Computed properties of BeLi2GeSe4 (Ama2)

BeLi2GeSe4 was built from BeAg2GeSe4 (I-4) by rearranging the Ge and Ag atoms into a pattern of space group Ama2, then replacing Ag by Li.

We optimised the atoms and lattice with plane-wave PBEsol in GPAW, keeping the symmetry. For comparison we relaxed it with the machine-learned potential MACE-MPA-0.

Computing times, on virtual CPUs of a shared Intel Xeon server
Method | k-points | One run
PBEsol (GPAW) | 5×5×4 | 4.7 min on 2 CPUs
r2SCAN (VASP) | 5×5×4 | not given
r2SCAN-L (VASP) | 5×5×4 | not given
MACE-MPA-0 | n/a | under 1 s on 1 CPU
One run is the wall time to compute the 16-atom cell from scratch, at fixed geometry with those k-points, plus any analysis of its bands, orbitals and charges, which differs between methods.

The crystal is orthorhombic (Ama2). Its primitive cell in fractional coordinates:
a, b, c = 6.796, 6.796, 7.894 Å; α, β, γ = 90°, 90°, 73.39°
Be 0.5382 0.4473 0
Be 0.9473 0.0382 0.5
Ge 0.5128 0.0128 0.25
Ge 0.5128 0.0128 0.75
Li 0.9919 0.4919 0.75
Li 0.9895 0.0221 0
Li 0.5221 0.4895 0.5
Li 0.9919 0.4919 0.25
Se 0.3935 0.85 0
Se 0.8859 0.3538 0.5
Se 0.8742 0.8809 0.269
Se 0.3809 0.3742 0.769
Se 0.35 0.8935 0.5
Se 0.8538 0.3859 0
Se 0.3809 0.3742 0.231
Se 0.8742 0.8809 0.731

Li has 4 Se at 2.38 to 2.66 Å; Be has 4 Se at 2.06 to 2.63 Å; Ge has 4 Se at 2.37 to 2.51 Å.

Property | Method and value
Formation energy (eV/atom) | PBEsol gives −0.642, MACE-MPA-0 gives −0.696
Volume per atom (Å³) | PBEsol gives 21.83, MACE-MPA-0 gives 23.67
Bulk modulus (GPa) | MACE-MPA-0 gives 19

It has no band gap in PBEsol.

At 0 K, MACE-MPA-0 finds no imaginary vibration at the zone centre.